Relaxed structures: MoPt5Cu4

Films of MoPt5Cu4 with (101) faces were cut to different thicknesses. Each has the bulk's composition, and bare surfaces. Indices refer to the conventional cell of the ordered crystal (P4/mmm). On the tetragonal axes of the simpler crystal in which Cu and Mo aren't told apart, (101) is of the type {501}. The in-plane lattice was held at the bulk's, and all atoms relaxed.

The (101) surface of MoPt5Cu4 (P4/mmm), 5.4 Å film, relaxed in r2SCAN:
20
Lattice="18.2919 0 0 0 2.7624 0 0 0 17.9027" pbc="T T F"
Cu 10.524 0 6.637
Cu 14.211 0 6.655
Pt 2.031 1.381 6.796
Pt 4.691 1.381 7.454
Pt 8.677 1.381 7.661
Pt 12.329 1.381 7.727
Pt 16.145 1.381 7.774
Mo 0.118 0 7.906
Cu 6.599 0 8.644
Cu 2.914 0 8.804
Cu 14.125 0 9.099
Cu 10.44 0 9.259
Mo 16.921 0 9.997
Pt 0.894 1.381 10.129
Pt 4.711 1.381 10.176
Pt 8.362 1.381 10.242
Pt 12.348 1.381 10.449
Pt 15.009 1.381 11.106
Cu 2.828 0 11.247
Cu 6.515 0 11.266

The (101) surface of MoPt5Cu4 (P4/mmm), 5.4 Å film, relaxed in PBEsol:
20
Lattice="18.1897 0 0 0 2.7483 0 0 0 17.9027" pbc="T T F"
Cu 10.461 0 6.646
Cu 14.137 0 6.659
Pt 2.03 1.374 6.8
Pt 4.658 1.374 7.472
Pt 8.621 1.374 7.667
Pt 12.261 1.374 7.735
Pt 16.064 1.374 7.779
Mo 0.13 0 7.907
Cu 6.562 0 8.655
Cu 2.878 0 8.811
Cu 14.066 0 9.092
Cu 10.382 0 9.248
Mo 16.814 0 9.996
Pt 0.88 1.374 10.123
Pt 4.683 1.374 10.168
Pt 8.323 1.374 10.236
Pt 12.286 1.374 10.43
Pt 14.914 1.374 11.103
Cu 2.807 0 11.244
Cu 6.483 0 11.256

The (101) surface of MoPt5Cu4 (P4/mmm), 8.2 Å film, relaxed in r2SCAN:
30
Lattice="18.2919 0 0 0 2.7624 0 0 0 20.6195" pbc="T T F"
Pt 1.545 1.381 6.244
Cu 10.392 0 6.824
Cu 14.233 0 7
Pt 5.235 1.381 7.264
Mo 18.281 0 7.744
Pt 8.412 1.381 7.662
Cu 3.115 0 7.842
Pt 12.243 1.381 7.936
Pt 16.088 1.381 8.278
Cu 6.567 0 8.922
Cu 10.353 0 9.248
Cu 13.909 0 9.373
Pt 1.401 1.381 9.509
Pt 4.413 1.381 9.826
Mo 17.457 0 10.31
Pt 8.311 1.381 10.31
Pt 12.209 1.381 10.794
Pt 15.221 1.381 11.11
Cu 2.712 0 11.246
Cu 6.269 0 11.371
Cu 10.054 0 11.697
Pt 0.533 1.381 12.341
Pt 4.379 1.381 12.683
Cu 13.507 0 12.777
Mo 16.633 0 12.875
Pt 8.21 1.381 12.957
Pt 11.387 1.381 13.355
Cu 2.388 0 13.619
Cu 6.23 0 13.795
Pt 15.077 1.381 14.375

The (101) surface of MoPt5Cu4 (P4/mmm), 8.2 Å film, relaxed in PBEsol:
30
Lattice="18.1897 0 0 0 2.7483 0 0 0 20.6195" pbc="T T F"
Pt 1.64 1.374 6.379
Cu 10.265 0 6.804
Cu 14.143 0 7.006
Pt 5.325 1.374 7.275
Pt 8.275 1.374 7.644
Mo 18.17 0 7.767
Cu 3.221 0 7.919
Pt 12.136 1.374 7.913
Pt 15.985 1.374 8.305
Cu 6.513 0 9.007
Cu 10.256 0 9.195
Cu 13.816 0 9.359
Pt 1.408 1.374 9.508
Pt 4.411 1.374 9.872
Mo 17.359 0 10.31
Pt 8.264 1.374 10.31
Pt 12.118 1.374 10.747
Pt 15.121 1.374 11.111
Cu 2.713 0 11.26
Cu 6.273 0 11.424
Cu 10.016 0 11.613
Pt 0.543 1.374 12.315
Cu 13.307 0 12.701
Pt 4.393 1.374 12.707
Mo 16.548 0 12.852
Pt 8.254 1.374 12.975
Pt 11.204 1.374 13.344
Cu 2.386 0 13.613
Cu 6.264 0 13.816
Pt 14.889 1.374 14.24

The (101) surface of MoPt5Cu4 (P4/mmm), 10.9 Å film, relaxed in r2SCAN:
40
Lattice="18.2919 0 0 0 2.7624 0 0 0 23.3362" pbc="T T F"
Pt 1.691 1.381 6.352
Cu 10.369 0 6.8
Cu 14.196 0 7.18
Pt 5.511 1.381 7.199
Pt 8.353 1.381 7.613
Mo 18.208 0 7.695
Cu 3.39 0 7.769
Pt 12.191 1.381 7.986
Pt 16.058 1.381 8.37
Cu 6.601 0 9.013
Cu 10.178 0 9.19
Pt 1.52 1.381 9.318
Cu 13.845 0 9.597
Pt 4.475 1.381 9.795
Mo 17.599 0 10.209
Pt 8.297 1.381 10.375
Pt 11.849 1.381 10.716
Cu 2.759 0 11.168
Pt 15.477 1.381 11.217
Cu 6.221 0 11.435
Cu 9.983 0 11.901
Pt 0.727 1.381 12.119
Cu 13.445 0 12.169
Pt 4.355 1.381 12.62
Pt 7.907 1.381 12.961
Mo 16.897 0 13.127
Pt 11.728 1.381 13.541
Cu 2.359 0 13.74
Pt 14.684 1.381 14.018
Cu 6.026 0 14.146
Cu 9.603 0 14.323
Pt 0.146 1.381 14.966
Pt 4.013 1.381 15.351
Cu 12.814 0 15.568
Mo 16.288 0 15.641
Pt 7.851 1.381 15.723
Pt 10.693 1.381 16.137
Cu 2.008 0 16.156
Cu 5.835 0 16.536
Pt 14.513 1.381 16.984

The (101) surface of MoPt5Cu4 (P4/mmm), 10.9 Å film, relaxed in PBEsol:
40
Lattice="18.1897 0 0 0 2.7483 0 0 0 23.3362" pbc="T T F"
Pt 1.707 1.374 6.423
Cu 10.302 0 6.797
Cu 14.122 0 7.201
Pt 5.499 1.374 7.219
Pt 8.297 1.374 7.622
Mo 18.097 0 7.717
Cu 3.394 0 7.822
Pt 12.114 1.374 7.99
Pt 15.964 1.374 8.418
Cu 6.569 0 9.032
Cu 10.115 0 9.18
Pt 1.504 1.374 9.335
Cu 13.755 0 9.603
Pt 4.462 1.374 9.819
Mo 17.496 0 10.237
Pt 8.258 1.374 10.379
Pt 11.768 1.374 10.706
Cu 2.754 0 11.175
Pt 15.376 1.374 11.223
Cu 6.192 0 11.438
Cu 9.921 0 11.898
Pt 0.737 1.374 12.113
Cu 13.359 0 12.161
Pt 4.346 1.374 12.63
Pt 7.855 1.374 12.957
Mo 16.808 0 13.099
Pt 11.651 1.374 13.518
Cu 2.358 0 13.733
Pt 14.609 1.374 14.001
Cu 5.999 0 14.156
Cu 9.545 0 14.304
Pt 0.15 1.374 14.918
Pt 3.999 1.374 15.346
Cu 12.719 0 15.514
Mo 16.206 0 15.62
Pt 7.816 1.374 15.714
Cu 1.991 0 16.135
Pt 10.615 1.374 16.117
Cu 5.812 0 16.539
Pt 14.407 1.374 16.914
